Relaxed structures: Li4NaF5

In Li4NaF5, one Li atom in 20 (site 1 of 2) was replaced by Zn or Cd. All runs used one cell of 50 atoms, in which the atoms and the lattice relaxed.

Zn substituting for Li (site 1 of 2) in Li4NaF5 (I4/mmm), 1 in 20, spin-polarized, relaxed in PBEsol:
{"group": "I4", "cell": {"a": 6.722, "c": 21.037}, "sites": [["F", "2a", 0, 0, 0.0025], ["F", "2a", 0, 0, 0.2091], ["F", "2a", 0, 0, 0.3846], ["F", "2a", 0, 0, 0.6055], ["F", "2a", 0, 0, 0.7901], ["F", "8c", 0.099, 0.2894, 0.5087], ["F", "8c", 0.1004, 0.3016, 0.9079], ["F", "8c", 0.1051, 0.3007, 0.6974], ["F", "8c", 0.1079, 0.3127, 0.2916], ["F", "8c", 0.1127, 0.3236, 0.1023], ["Li", "2a", 0, 0, 0.2963], ["Li", "2a", 0, 0, 0.5156], ["Li", "2a", 0, 0, 0.6967], ["Li", "8c", 0.0991, 0.2961, 0.6024], ["Li", "8c", 0.0993, 0.3005, 0.788], ["Li", "8c", 0.1023, 0.3035, 0.1979], ["Li", "8c", 0.1115, 0.3074, 0.0042], ["Na", "2a", 0, 0, 0.8974], ["Na", "8c", 0.1008, 0.2992, 0.3999], ["Zn", "2a", 0, 0, 0.1016]]}

Cd substituting for Li (site 1 of 2) in Li4NaF5 (I4/mmm), 1 in 20, spin-polarized, relaxed in PBEsol:
{"group": "I4", "cell": {"a": 6.77, "c": 21.168}, "sites": [["Cd", "2a", 0, 0, 0.1034], ["F", "2a", 0, 0, 0.2136], ["F", "2a", 0, 0, 0.3853], ["F", "2a", 0, 0, 0.6055], ["F", "2a", 0, 0, 0.7896], ["F", "2a", 0, 0, 0.9968], ["F", "8c", 0.0997, 0.2877, 0.5078], ["F", "8c", 0.1011, 0.3024, 0.9063], ["F", "8c", 0.1056, 0.3004, 0.6984], ["F", "8c", 0.1102, 0.3152, 0.2922], ["F", "8c", 0.1223, 0.3329, 0.1025], ["Li", "2a", 0, 0, 0.2983], ["Li", "2a", 0, 0, 0.5149], ["Li", "2a", 0, 0, 0.6974], ["Li", "8c", 0.0988, 0.2889, 0.6023], ["Li", "8c", 0.1001, 0.3002, 0.7888], ["Li", "8c", 0.1061, 0.3097, 0.1995], ["Li", "8c", 0.1148, 0.308, 0.0025], ["Na", "2a", 0, 0, 0.8951], ["Na", "8c", 0.1014, 0.2998, 0.3997]]}
